Crystal record: CdHgBe2Se4 (P3m1)

This crystal was derived from CdHgZn2S4 (P3m1; itself made from ZnS by substitution) by replacing Zn by Be, then replacing S by Se.

Method
PBE: plane-wave DFT (GPAW), gave the structure
HSE06+D3(BJ): hybrid DFT (VASP), at the PBE geometry
PET-OMat-S: machine-learned potential, relaxed for itself

Computing times, on virtual CPUs of a shared server
Method | k-points | One run
PBE (GPAW) | 7×7×2 | 2.7 min on 2 CPUs
LAK (VASP) | 7×7×2 | not given
HSE06+D3(BJ) (VASP) | 4×4×1 | not given
PET-OMat-S | n/a | under 1 s on 1 CPU
One run is the wall time to compute the 8-atom cell from scratch, at fixed geometry with those k-points, plus any analysis of its bands, orbitals and charges, which differs between methods.

Spin-orbit coupling is left out of the properties listed below, though the crystal holds Hg.

Properties
Band gap (eV): PBE gives 0.65, HSE06+D3(BJ) gives 1.50
Formation energy (eV/atom): PBE gives −0.488, PET-OMat-S gives −0.478
Volume per atom (Å³): PBE gives 23.30, PET-OMat-S gives 23.37
Bulk modulus (GPa): PET-OMat-S gives 53
Harmonic-mean electron mass (m_e): PBE gives 0.097
Harmonic-mean hole mass (m_e): PBE gives 0.28

In PBE the gap is direct; the valence edge is mainly Se p; the conduction edge is mainly Se s and Hg s.

Stability
At 0 K, PET-OMat-S finds no imaginary vibration in a supercell of 32 atoms.

Structure
{"space_group": "P3m1 (No. 156)", "abc_angstrom": [3.994, 3.994, 13.492], "angles": [90, 90, 120], "sites": [["Se", "1a", 0, 0, 0.9544], ["Se", "1c", 0.6667, 0.3333, 0.4509], ["Se", "1b", 0.3333, 0.6667, 0.6623], ["Se", "1b", 0.3333, 0.6667, 0.1654], ["Be", "1b", 0.3333, 0.6667, 0.4994], ["Be", "1b", 0.3333, 0.6667, 0.0021], ["Cd", "1c", 0.6667, 0.3333, 0.256], ["Hg", "1a", 0, 0, 0.7594]]}

Be has 4 Se at 2.20 to 2.40 Å; Cd has 4 Se at 2.61 to 2.63 Å; Hg has 4 Se at 2.63 to 2.65 Å.